Computed properties of Na2SnPbI6 (P4/mmm)

This crystal was derived from CsSnI3 (Pm-3m) by replacing 50% of the Sn by Pb in an ordered pattern, then replacing Cs by Na.

We optimised the atoms and lattice with plane-wave PBEsol in GPAW, keeping the symmetry. We then ran G0W0@PBE (VASP) on the result. For comparison we relaxed it with the machine-learned potential PET-MAD-S 1.6.

Computing times, on virtual CPUs of a shared server
Method | k-points | One run
PBEsol (GPAW) | 3×3×4 | 2.4 min on 2 CPUs
HSE06@PBE (GPAW) | 2×2×2 | 78 s on 4 CPUs
G0W0@PBE (VASP) | 1×1×2 | not given
PET-MAD-S 1.6 | n/a | under 1 s on 1 CPU
One run is the wall time to compute the 10-atom cell from scratch, at fixed geometry with those k-points, plus any analysis of its bands, orbitals and charges, which differs between methods.

A machine-learned potential finds that this structure, once disturbed, distorts and gains at least 182 meV per atom. The G0W0@PBE gap is rough, as its k-mesh is coarse. Spin-orbit coupling is left out of the properties listed below, though the crystal holds I and Pb. The formation energy's elemental references include the I2 molecule.

Tetragonal, P4/mmm (No. 123), with a = 8.700 Å, c = 6.179 Å
Pb 1a (0, 0, 0)
Sn 1c (1/2, 1/2, 0)
I 1b (0, 0, 1/2), 1d (1/2, 1/2, 1/2), 4j (0.253, 0.253, 0)
Na 2e (0, 1/2, 1/2)

At 0 K, PBEsol finds it unstable, with imaginary vibration at the zone centre (down to 79i cm⁻¹).

Property | Method and value
Band gap (eV) | PBEsol gives 0.47, G0W0@PBE gives 0.99
Formation energy (eV/atom) | PBEsol gives −0.832, PET-MAD-S 1.6 gives −0.888
Volume per atom (Å³) | PBEsol gives 46.77, PET-MAD-S 1.6 gives 48.72
Harmonic-mean electron mass (m_e) | PBEsol gives 0.092
Harmonic-mean hole mass (m_e) | PBEsol gives 0.05
Highest TO phonon at Γ (cm⁻¹) | PBEsol gives 125, PET-MAD-S 1.6 gives 129

In PBEsol the gap is direct; the valence edge is mainly I p and Sn s; the conduction edge is mainly Sn p and Pb p.